Relaxed structures: Cd3SSeTe

The amount of P in Cd3SSeTe was varied, by putting it in place of one Te atom (site 1 of 2) in cells of 36 and 24 atoms. In each cell the atoms and the lattice relaxed.

P substituting for Te (site 1 of 2) in Cd3SSeTe (P3m1), 16.7% P, spin-polarized, relaxed in PBEsol (VASP):
{"group": "P31m", "cell": {"a": 7.434, "c": 21.315}, "sites": [["Cd", "1a", 0, 0, 0.1782], ["Cd", "1a", 0, 0, 0.4991], ["Cd", "1a", 0, 0, 0.827], ["Cd", "2b", "1/3", "2/3", 0.1832], ["Cd", "2b", "1/3", "2/3", 0.5103], ["Cd", "2b", "1/3", "2/3", 0.8251], ["Cd", "3c", 0, 0.6634, 0.9907], ["Cd", "3c", 0, 0.6687, 0.6599], ["Cd", "3c", 0, 0.6993, 0.3326], ["P", "1a", 0, 0, 0.3812], ["S", "3c", 0, 0.6691, 0.2127], ["S", "3c", 0, 0.6695, 0.5421], ["Se", "1a", 0, 0, 0.7041], ["Se", "2b", "1/3", "2/3", 0.7022], ["Se", "3c", 0, 0.6654, 0.8685], ["Te", "1a", 0, 0, 0.0453], ["Te", "2b", "1/3", "2/3", 0.0488], ["Te", "2b", "1/3", "2/3", 0.3781]]}

P substituting for Te (site 1 of 2) in Cd3SSeTe (P3m1), 25% P, relaxed in PBEsol (VASP):
24
Lattice="4.2761 0 0 -2.1381 3.7032 0 0 0 42.6407" pbc="T T T"
Cd 0 2.469 0.354
Se 0 2.469 2.937
Cd 2.138 1.234 3.893
Se 2.138 1.234 6.485
Cd 0 2.469 7.447
S 0 2.469 9.929
Cd 2.138 1.234 10.777
P 2.138 1.234 13.302
Cd 0 2.469 13.992
S 0 2.469 16.633
Cd 2.138 1.234 17.217
Te 2.138 1.234 20.139
Cd 0 2.469 21.359
Se 0 2.469 23.988
Cd 2.138 1.234 24.882
Se 2.138 1.234 27.526
Cd 0 2.469 28.423
S 0 2.469 30.959
Cd 2.138 1.234 31.679
Te 2.138 1.234 34.495
Cd 0 2.469 35.7
S 0 2.469 38.209
Cd 2.138 1.234 38.95
Te 2.138 1.234 41.753
